Relaxed structures: In5GaN6

Biaxial strain was applied to In5GaN6 in the (0001) plane. Positive strain is tensile. The atoms and the rest of the lattice relaxed, so that the only stress is the imposed one.

In5GaN6 (P3m1), -3% biaxial strain in the (0001) plane, relaxed in PBEsol (VASP):
{"group": "P3m1", "cell": {"a": 3.375, "c": 17.323}, "sites": [["Ga", "1a", 0, 0, 0.6698], ["In", "1a", 0, 0, 0.3399], ["In", "1a", 0, 0, 0.9982], ["In", "1c", "2/3", "1/3", 0.1691], ["In", "1c", "2/3", "1/3", 0.5109], ["In", "1c", "2/3", "1/3", 0.8274], ["N", "1a", 0, 0, 0.1216], ["N", "1a", 0, 0, 0.4633], ["N", "1a", 0, 0, 0.7806], ["N", "1c", "2/3", "1/3", 0.2925], ["N", "1c", "2/3", "1/3", 0.636], ["N", "1c", "2/3", "1/3", 0.9508]]}

In5GaN6 (P3m1), -1.5% biaxial strain in the (0001) plane, relaxed in PBEsol (VASP):
{"group": "P3m1", "cell": {"a": 3.427, "c": 17.144}, "sites": [["Ga", "1a", 0, 0, 0.6695], ["In", "1a", 0, 0, 0.3388], ["In", "1a", 0, 0, 0.9973], ["In", "1c", "2/3", "1/3", 0.1681], ["In", "1c", "2/3", "1/3", 0.5097], ["In", "1c", "2/3", "1/3", 0.8265], ["N", "1a", 0, 0, 0.1226], ["N", "1a", 0, 0, 0.4641], ["N", "1a", 0, 0, 0.7818], ["N", "1c", "2/3", "1/3", 0.2933], ["N", "1c", "2/3", "1/3", 0.6366], ["N", "1c", "2/3", "1/3", 0.9518]]}

In5GaN6 (P3m1), +1.5% biaxial strain in the (0001) plane, relaxed in PBEsol (VASP):
{"group": "P3m1", "cell": {"a": 3.531, "c": 16.774}, "sites": [["Ga", "1a", 0, 0, 0.6688], ["In", "1a", 0, 0, 0.3368], ["In", "1a", 0, 0, 0.9953], ["In", "1c", "2/3", "1/3", 0.1661], ["In", "1c", "2/3", "1/3", 0.5076], ["In", "1c", "2/3", "1/3", 0.8245], ["N", "1a", 0, 0, 0.1244], ["N", "1a", 0, 0, 0.4658], ["N", "1a", 0, 0, 0.784], ["N", "1c", "2/3", "1/3", 0.2951], ["N", "1c", "2/3", "1/3", 0.6378], ["N", "1c", "2/3", "1/3", 0.9537]]}

In5GaN6 (P3m1), +3% biaxial strain in the (0001) plane, relaxed in PBEsol (VASP):
{"group": "P3m1", "cell": {"a": 3.583, "c": 16.579}, "sites": [["Ga", "1a", 0, 0, 0.6684], ["In", "1a", 0, 0, 0.3357], ["In", "1a", 0, 0, 0.9944], ["In", "1c", "2/3", "1/3", 0.165], ["In", "1c", "2/3", "1/3", 0.5065], ["In", "1c", "2/3", "1/3", 0.8235], ["N", "1a", 0, 0, 0.1254], ["N", "1a", 0, 0, 0.4667], ["N", "1a", 0, 0, 0.7852], ["N", "1c", "2/3", "1/3", 0.2961], ["N", "1c", "2/3", "1/3", 0.6385], ["N", "1c", "2/3", "1/3", 0.9547]]}

In5GaN6 (P3m1), +3% biaxial strain in the (0001) plane, other dimensions held, relaxed in PBEsol (VASP):
{"group": "P3m1", "cell": {"a": 3.583, "c": 16.959}, "sites": [["Ga", "1a", 0, 0, 0.6692], ["In", "1a", 0, 0, 0.3366], ["In", "1a", 0, 0, 0.9953], ["In", "1c", "2/3", "1/3", 0.1659], ["In", "1c", "2/3", "1/3", 0.5073], ["In", "1c", "2/3", "1/3", 0.8245], ["N", "1a", 0, 0, 0.1245], ["N", "1a", 0, 0, 0.4657], ["N", "1a", 0, 0, 0.7843], ["N", "1c", "2/3", "1/3", 0.2951], ["N", "1c", "2/3", "1/3", 0.6376], ["N", "1c", "2/3", "1/3", 0.9538]]}
